Relaxed structures: LiBaF3

In LiBaF3, one Li atom in 8 was replaced by Mg, Co or Zn. All runs used one cell of 40 atoms, in which the atoms and the lattice relaxed.

LiBaF3 (Pm-3m), relaxed in PBE+D4 (CP2K):
{"group": "Pm-3m", "cell": {"a": 4.041}, "sites": [["Ba", "1a", 0, 0, 0], ["F", "3c", 0, 0.5, 0.5], ["Li", "1b", 0.5, 0.5, 0.5]]}

Mg substituting for Li in LiBaF3 (Pm-3m), 1 in 8, relaxed in PBEsol (VASP):
{"group": "Pm-3m", "cell": {"a": 7.964}, "sites": [["Ba", "8g", 0.2551, 0.2551, 0.2551], ["F", "6e", 0, 0, 0.2453], ["F", "6f", 0.2513, 0.5, 0.5], ["F", "12h", 0, 0.2493, 0.5], ["Li", "1b", 0.5, 0.5, 0.5], ["Li", "3c", 0, 0.5, 0.5], ["Li", "3d", 0, 0, 0.5], ["Mg", "1a", 0, 0, 0]]}

Co substituting for Li in LiBaF3 (Pm-3m), 1 in 8, spin-polarized, relaxed in PBEsol (VASP):
{"group": "Pm-3m", "cell": {"a": 7.95}, "sites": [["Ba", "8g", 0.2507, 0.2507, 0.2507], ["Co", "1a", 0, 0, 0], ["F", "6e", 0, 0, 0.2628], ["F", "6f", 0.2507, 0.5, 0.5], ["F", "12h", 0, 0.2515, 0.5], ["Li", "1b", 0.5, 0.5, 0.5], ["Li", "3c", 0, 0.5, 0.5], ["Li", "3d", 0, 0, 0.5]]}

Zn substituting for Li in LiBaF3 (Pm-3m), 1 in 8, relaxed in PBEsol (VASP):
{"group": "Pm-3m", "cell": {"a": 7.982}, "sites": [["Ba", "8g", 0.255, 0.255, 0.255], ["F", "6e", 0, 0, 0.2533], ["F", "6f", 0.2515, 0.5, 0.5], ["F", "12h", 0, 0.2502, 0.5], ["Li", "1b", 0.5, 0.5, 0.5], ["Li", "3c", 0, 0.5, 0.5], ["Li", "3d", 0, 0, 0.5], ["Zn", "1a", 0, 0, 0]]}

Zn substituting for Li in LiBaF3 (Pm-3m), 1 in 8, relaxed in PBE+D4 (CP2K):
{"group": "Pm-3m", "cell": {"a": 8.181}, "sites": [["Ba", "8g", 0.2531, 0.2531, 0.2531], ["F", "6e", 0, 0, 0.2701], ["F", "6f", 0.2522, 0.5, 0.5], ["F", "12h", 0, 0.2538, 0.5], ["Li", "1b", 0.5, 0.5, 0.5], ["Li", "3c", 0, 0.5, 0.5], ["Li", "3d", 0, 0, 0.5], ["Zn", "1a", 0, 0, 0]]}
